Relaxed structures: LiZnPO4

Films of LiZnPO4 with (100) faces were cut to different thicknesses. Each has the bulk's composition, and bare surfaces. The in-plane lattice was held at the bulk's, and all atoms relaxed.

LiZnPO4 (I-4), relaxed in HSE06 (VASP):
{"group": "I-4", "cell": {"a": 4.741, "c": 7.458}, "sites": [["Li", "2a", 0, 0, 0], ["O", "8g", 0.1854, 0.3094, 0.3677], ["P", "2c", 0, 0.5, 0.25], ["Zn", "2b", 0, 0, 0.5]]}

The (100) surface of LiZnPO4 (I-4), 4.7 Å film, relaxed in HSE06 (VASP):
14
Lattice="4.7408 0 0 0 7.4575 0 0 0 17.1947" pbc="T T F"
O 1.036 2.589 6.533
O 3.796 0.971 6.56
P 0.034 1.846 7.343
Li 2.308 3.569 7.4
Zn 2.48 0.364 7.752
O 3.884 2.792 8.22
O 0.785 0.92 8.375
O 1.585 4.648 8.82
O 3.227 6.521 8.974
Zn 4.631 4.093 9.442
Li 0.062 7.298 9.795
P 2.336 5.574 9.852
O 3.315 4.7 10.635
O 1.335 6.318 10.661

The (100) surface of LiZnPO4 (I-4), 4.7 Å film, relaxed in PBEsol (VASP):
14
Lattice="4.7281 0 0 0 7.4273 0 0 0 17.1947" pbc="T T F"
O 1.043 2.567 6.498
O 3.791 0.918 6.559
P 0.041 1.828 7.335
Li 2.3 3.58 7.356
Zn 2.491 0.39 7.798
O 3.85 2.786 8.201
O 0.801 0.929 8.412
O 1.563 4.643 8.783
O 3.242 6.499 8.993
Zn 4.601 4.104 9.397
Li 0.064 7.293 9.839
P 2.323 5.542 9.86
O 3.301 4.631 10.636
O 1.321 6.281 10.697

The (100) surface of LiZnPO4 (I-4), 4.7 Å film, relaxed in r2SCAN (VASP):
14
Lattice="4.7173 0 0 0 7.4075 0 0 0 17.1947" pbc="T T F"
O 1.065 2.518 6.514
O 3.805 0.891 6.59
P 0.047 1.817 7.345
Li 2.298 3.585 7.328
Zn 2.472 0.396 7.811
O 3.851 2.803 8.159
O 0.789 0.952 8.447
O 1.57 4.656 8.747
O 3.225 6.507 9.035
Zn 4.604 4.1 9.383
P 2.312 5.521 9.849
Li 0.061 7.289 9.867
O 3.271 4.594 10.605
O 1.294 6.222 10.681

The (100) surface of LiZnPO4 (I-4), 7.1 Å film, relaxed in HSE06 (VASP):
21
Lattice="4.7408 0 0 0 7.4575 0 0 0 19.5584" pbc="T T F"
O 3.817 1.024 6.509
O 1.042 2.661 6.586
P 0.043 1.865 7.348
Li 2.308 3.622 7.487
Zn 2.499 0.368 7.66
O 0.807 0.876 8.314
O 3.885 2.746 8.282
O 1.459 4.704 8.91
O 3.235 6.457 8.861
Zn 0 3.669 9.779
P 2.37 5.577 9.779
Li 0 7.356 9.779
O 3.282 4.704 10.648
O 1.506 6.457 10.697
O 3.934 0.876 11.244
O 0.856 2.746 11.276
Zn 2.242 0.368 11.899
Li 2.432 3.622 12.071
P 4.698 1.865 12.21
O 0.923 1.024 13.05
O 3.699 2.661 12.972

The (100) surface of LiZnPO4 (I-4), 7.1 Å film, relaxed in PBEsol (VASP):
21
Lattice="4.7281 0 0 0 7.4273 0 0 0 19.5584" pbc="T T F"
O 3.814 0.996 6.5
O 1.056 2.656 6.569
P 0.056 1.855 7.348
Li 2.315 3.63 7.477
Zn 2.514 0.403 7.696
O 0.824 0.872 8.345
O 3.86 2.735 8.289
O 3.242 6.427 8.849
O 1.439 4.674 8.899
Zn 0 3.64 9.779
P 2.364 5.548 9.779
Li 0 7.306 9.779
O 3.289 4.674 10.66
O 1.486 6.427 10.71
O 3.904 0.872 11.213
O 0.868 2.735 11.269
Zn 2.214 0.403 11.862
Li 2.413 3.63 12.082
P 4.672 1.855 12.21
O 3.672 2.656 12.989
O 0.914 0.996 13.058

The (100) surface of LiZnPO4 (I-4), 9.5 Å film, relaxed in HSE06 (VASP):
28
Lattice="4.7408 0 0 0 7.4575 0 0 0 21.9221" pbc="T T F"
O 3.822 1.011 6.513
O 1.049 2.653 6.571
P 0.048 1.864 7.338
Li 2.315 3.634 7.458
Zn 2.507 0.385 7.69
O 0.807 0.893 8.325
O 3.885 2.759 8.256
O 1.474 4.713 8.891
O 3.248 6.473 8.885
Zn 0.002 3.694 9.734
P 2.374 5.58 9.781
Li 0.009 7.405 9.815
O 3.288 4.694 10.64
O 1.5 6.444 10.702
O 0.871 2.716 11.22
O 3.823 0.965 11.282
P 4.738 1.852 12.141
Li 2.362 3.676 12.107
Zn 2.369 7.423 12.188
O 0.896 0.984 13.032
O 3.863 2.745 13.037
O 1.563 4.622 13.597
O 3.227 6.487 13.666
Zn 4.604 4.114 14.232
Li 0.056 7.363 14.464
P 2.323 5.593 14.584
O 3.289 4.74 15.409
O 1.322 6.382 15.351

The (100) surface of LiZnPO4 (I-4), 9.5 Å film, relaxed in PBEsol (VASP):
28
Lattice="4.7281 0 0 0 7.4273 0 0 0 21.9221" pbc="T T F"
O 3.804 0.988 6.5
O 1.049 2.652 6.551
P 0.05 1.854 7.335
Li 2.309 3.633 7.452
Zn 2.513 0.41 7.718
O 0.816 0.885 8.345
O 3.853 2.745 8.267
O 1.454 4.691 8.881
O 3.255 6.45 8.879
Zn 4.727 3.672 9.731
P 2.366 5.556 9.786
Li 0.005 7.369 9.825
O 3.293 4.665 10.654
O 1.482 6.42 10.722
O 0.882 2.707 11.2
O 3.799 0.951 11.268
P 4.726 1.843 12.137
Li 2.359 3.656 12.097
Zn 2.365 7.386 12.191
O 0.91 0.977 13.041
O 3.837 2.736 13.043
O 1.548 4.599 13.577
O 3.239 6.458 13.655
Zn 4.579 4.124 14.204
Li 0.056 7.347 14.47
P 2.314 5.567 14.587
O 3.288 4.701 15.422
O 1.315 6.366 15.371

The (100) surface of LiZnPO4 (I-4), 9.5 Å film, relaxed in r2SCAN (VASP):
28
Lattice="4.7173 0 0 0 7.4075 0 0 0 21.9221" pbc="T T F"
O 3.808 0.977 6.525
O 1.044 2.638 6.576
P 0.044 1.85 7.347
Li 2.289 3.638 7.457
Zn 2.499 0.4 7.73
O 3.84 2.746 8.257
O 0.805 0.9 8.362
O 1.456 4.679 8.893
O 3.244 6.428 8.9
Zn 4.71 3.662 9.735
P 2.359 5.538 9.793
Li 0.012 7.347 9.826
O 3.271 4.65 10.658
O 1.48 6.4 10.716
O 0.878 2.697 11.206
O 3.805 0.946 11.264
P 0 1.835 12.129
Li 2.347 3.644 12.096
Zn 2.366 7.365 12.187
O 0.902 0.975 13.029
O 3.832 2.724 13.022
O 1.554 4.603 13.561
O 3.236 6.45 13.665
Zn 4.577 4.104 14.192
Li 0.069 7.342 14.466
P 2.315 5.554 14.575
O 1.315 6.341 15.347
O 3.268 4.68 15.397

The (100) surface of LiZnPO4 (I-4), 11.8 Å film, relaxed in HSE06 (VASP):
35
Lattice="4.7408 0 0 0 7.4575 0 0 0 24.2859" pbc="T T F"
O 3.835 1.024 6.503
O 1.066 2.657 6.566
P 0.064 1.87 7.332
Li 2.336 3.632 7.453
Zn 2.52 0.387 7.673
O 0.821 0.891 8.313
O 3.904 2.763 8.255
O 1.481 4.709 8.879
O 3.256 6.47 8.867
Zn 0.011 3.697 9.743
P 2.38 5.58 9.764
Li 0.014 7.402 9.799
O 3.29 4.7 10.633
O 1.504 6.449 10.679
O 0.879 2.734 11.238
O 3.837 0.976 11.265
P 0 1.858 12.143
Li 2.37 3.73 12.143
Zn 2.37 7.446 12.143
O 0.904 0.976 13.021
O 3.862 2.734 13.048
O 3.237 6.449 13.607
O 1.451 4.7 13.653
Zn 4.73 3.697 14.543
P 2.361 5.58 14.522
Li 4.727 7.402 14.487
O 3.26 4.709 15.407
O 1.484 6.47 15.419
O 3.92 0.891 15.973
O 0.836 2.763 16.031
Zn 2.221 0.387 16.613
Li 2.405 3.632 16.833
P 4.677 1.87 16.954
O 3.675 2.657 17.72
O 0.906 1.024 17.782

The (100) surface of LiZnPO4 (I-4), 11.8 Å film, relaxed in PBEsol (VASP):
35
Lattice="4.7281 0 0 0 7.4273 0 0 0 24.2859" pbc="T T F"
O 3.804 0.997 6.498
O 1.05 2.656 6.55
P 0.051 1.859 7.335
Li 2.313 3.632 7.451
Zn 2.512 0.411 7.71
O 0.817 0.886 8.341
O 3.858 2.748 8.272
O 1.449 4.688 8.873
O 3.253 6.447 8.867
Zn 4.727 3.673 9.744
P 2.363 5.554 9.773
Li 0.002 7.37 9.812
O 3.285 4.669 10.65
O 1.477 6.424 10.704
O 0.889 2.729 11.223
O 3.81 0.97 11.254
P 0 1.853 12.143
Li 2.364 3.714 12.143
Zn 2.364 7.415 12.143
O 0.918 0.97 13.032
O 3.839 2.729 13.063
O 1.443 4.669 13.636
O 3.251 6.424 13.582
Zn 0.001 3.673 14.542
P 2.365 5.554 14.513
Li 4.726 7.37 14.474
O 3.279 4.688 15.413
O 1.475 6.447 15.419
O 3.911 0.886 15.945
O 0.871 2.748 16.014
Zn 2.216 0.411 16.576
Li 2.415 3.632 16.835
P 4.677 1.859 16.951
O 3.678 2.656 17.736
O 0.924 0.997 17.788

The (100) surface of LiZnPO4 (I-4), 11.8 Å film, relaxed in r2SCAN (VASP):
35
Lattice="4.7173 0 0 0 7.4075 0 0 0 24.2859" pbc="T T F"
O 3.823 0.992 6.516
O 1.065 2.643 6.576
P 0.063 1.855 7.347
Li 2.322 3.632 7.453
Zn 2.514 0.398 7.708
O 3.864 2.746 8.266
O 0.822 0.893 8.351
O 1.464 4.673 8.883
O 3.25 6.427 8.884
Zn 0.005 3.666 9.752
P 2.363 5.538 9.779
Li 0.011 7.355 9.812
O 3.273 4.657 10.654
O 1.48 6.404 10.696
O 0.888 2.718 11.237
O 3.814 0.966 11.256
P 0 1.846 12.143
Li 2.359 3.707 12.143
Zn 2.359 7.395 12.143
O 0.904 0.966 13.03
O 3.83 2.718 13.049
O 1.444 4.657 13.632
O 3.238 6.404 13.59
Zn 4.712 3.666 14.534
P 2.354 5.538 14.507
Li 4.706 7.355 14.474
O 3.254 4.673 15.403
O 1.467 6.427 15.401
O 3.895 0.893 15.935
O 0.853 2.746 16.02
Zn 2.204 0.398 16.578
Li 2.395 3.632 16.833
P 4.654 1.855 16.939
O 3.652 2.643 17.71
O 0.894 0.992 17.77
